Relaxed structures: PdSe2

The amount of Cl in PdSe2 was varied, by putting it in place of one Se atom in cells of 24 and 12 atoms. In each cell the atoms and the lattice relaxed.

Cl substituting for Se in PdSe2 (Pa-3), 6.25% Cl, relaxed in PBE (VASP):
{"group": "R3", "cell": {"a": 8.795, "c": 21.961}, "sites": [["Cl", "3a", 0, 0, 0.6807], ["Pd", "3a", 0, 0, 0.0011], ["Pd", "3a", 0, 0, 0.4991], ["Pd", "9b", 0.0052, 0.5021, 0.9983], ["Pd", "9b", 0.1673, 0.8311, 0.8343], ["Se", "3a", 0, 0, 0.1933], ["Se", "3a", 0, 0, 0.3063], ["Se", "3a", 0, 0, 0.826], ["Se", "9b", 0.0154, 0.7579, 0.5639], ["Se", "9b", 0.016, 0.7559, 0.0647], ["Se", "9b", 0.0876, 0.4077, 0.1008], ["Se", "9b", 0.0908, 0.4097, 0.6026]]}

Cl substituting for Se in PdSe2 (Pa-3), 12.5% Cl, relaxed in PBE (VASP):
{"group": "R3", "cell": {"a": 8.746, "c": 11.104}, "sites": [["Cl", "3a", 0, 0, 0.6373], ["Pd", "3a", 0, 0, 0.9998], ["Pd", "9b", 0.0005, 0.4996, 0.0023], ["Se", "3a", 0, 0, 0.3461], ["Se", "9b", 0.0168, 0.2598, 0.872], ["Se", "9b", 0.0863, 0.6779, 0.7979]]}
